Tetragonal LaCoPdSi2 from first principles

LaCoPdSi2 was derived from LaCoCuSi2 (I-4m2; itself made from CePd2Si2 by substitution) by replacing Cu by Pd.

VASP relaxed the cell in PBEsol, with PBE PAW potentials (Si, Co, Pd, La), a 500 eV cutoff, Gaussian smearing of 0.1 eV. A copy was also relaxed with the machine-learned potential PET-OMat-S.

Computing times, on virtual CPUs of a shared server
Method | k-points | One run
PBEsol (VASP) | 10×10×10 | 2.7 min on 2 CPUs
PET-OMat-S | n/a | under 1 s on 1 CPU
One run is the wall time to compute the 5-atom cell from scratch, at fixed geometry with those k-points, plus any analysis of its bands, orbitals and charges, which differs between methods.

The density of states is a broadened average over interpolated bands, and can be 20% or more from the value at the Fermi level itself. Bulk LaCoPdSi2 was computed with parallel spins. At its relaxed geometry under PBEsol, the lower of two antiparallel starts ends within 15 meV per magnetic atom, so the true order is left open.

The crystal is tetragonal, I-4m2 (No. 119), with a = 4.110 Å, c = 9.939 Å. Its sites are Si 4e (0, 0, 0.374); Co 2c (0, 1/2, 1/4); Pd 2d (1/2, 0, 1/4); La 2a (0, 0, 0).

Property | PBEsol | PET-OMat-S
Formation energy (eV/atom) | −0.829 | −0.780
Spin moment per atom (μB) | 0.24 | n/a
Volume per atom (Å³) | 16.79 | 17.36
Bulk modulus (GPa) | n/a | 113
Density of states at E_F (states/eV per atom) | 0.60 | n/a

It has no band gap in PBEsol.

At 0 K, PET-OMat-S finds no imaginary vibration in a supercell of 40 atoms.